Relaxed structures: Sr2ZnN2

Biaxial strain was applied to Sr2ZnN2 in the (001) plane. Positive strain is tensile. The atoms and the rest of the lattice relaxed, so that the only stress is the imposed one.

Sr2ZnN2 (I4/mmm), relaxed in vdW-DF-C09 (SIESTA):
{"group": "I4/mmm", "cell": {"a": 3.796, "c": 12.761}, "sites": [["N", "4e", 0, 0, 0.144], ["Sr", "4e", 0, 0, 0.3421], ["Zn", "2a", 0, 0, 0]]}

Sr2ZnN2 (I4/mmm), +0.75% biaxial strain in the (001) plane, relaxed in PBEsol (VASP):
{"group": "I4/mmm", "cell": {"a": 3.855, "c": 12.672}, "sites": [["N", "4e", 0, 0, 0.1439], ["Sr", "4e", 0, 0, 0.3415], ["Zn", "2a", 0, 0, 0]]}

Sr2ZnN2 (I4/mmm), +0.75% biaxial strain in the (001) plane, relaxed in vdW-DF-C09 (SIESTA):
{"group": "I4/mmm", "cell": {"a": 3.824, "c": 12.719}, "sites": [["N", "4e", 0, 0, 0.1444], ["Sr", "4e", 0, 0, 0.3422], ["Zn", "2a", 0, 0, 0]]}

Sr2ZnN2 (I4/mmm), +1.5% biaxial strain in the (001) plane, relaxed in PBEsol (VASP):
{"group": "I4/mmm", "cell": {"a": 3.884, "c": 12.637}, "sites": [["N", "4e", 0, 0, 0.1442], ["Sr", "4e", 0, 0, 0.3416], ["Zn", "2a", 0, 0, 0]]}

Sr2ZnN2 (I4/mmm), +1.5% biaxial strain in the (001) plane, relaxed in vdW-DF-C09 (SIESTA):
{"group": "I4/mmm", "cell": {"a": 3.853, "c": 12.678}, "sites": [["N", "4e", 0, 0, 0.1448], ["Sr", "4e", 0, 0, 0.3424], ["Zn", "2a", 0, 0, 0]]}

Sr2ZnN2 (I4/mmm), +2.25% biaxial strain in the (001) plane, relaxed in PBEsol (VASP):
{"group": "I4/mmm", "cell": {"a": 3.913, "c": 12.603}, "sites": [["N", "4e", 0, 0, 0.1446], ["Sr", "4e", 0, 0, 0.3415], ["Zn", "2a", 0, 0, 0]]}

Sr2ZnN2 (I4/mmm), +2.25% biaxial strain in the (001) plane, relaxed in vdW-DF-C09 (SIESTA):
{"group": "I4/mmm", "cell": {"a": 3.881, "c": 12.644}, "sites": [["N", "4e", 0, 0, 0.1452], ["Sr", "4e", 0, 0, 0.3424], ["Zn", "2a", 0, 0, 0]]}

Sr2ZnN2 (I4/mmm), +2.25% biaxial strain in the (001) plane, other dimensions held, relaxed in PBEsol (VASP):
{"group": "I4/mmm", "cell": {"a": 3.913, "c": 12.712}, "sites": [["N", "4e", 0, 0, 0.1439], ["Sr", "4e", 0, 0, 0.341], ["Zn", "2a", 0, 0, 0]]}

Sr2ZnN2 (I4/mmm), +2.25% biaxial strain in the (001) plane, other dimensions held, relaxed in vdW-DF-C09 (SIESTA):
{"group": "I4/mmm", "cell": {"a": 3.881, "c": 12.761}, "sites": [["N", "4e", 0, 0, 0.1444], ["Sr", "4e", 0, 0, 0.3419], ["Zn", "2a", 0, 0, 0]]}
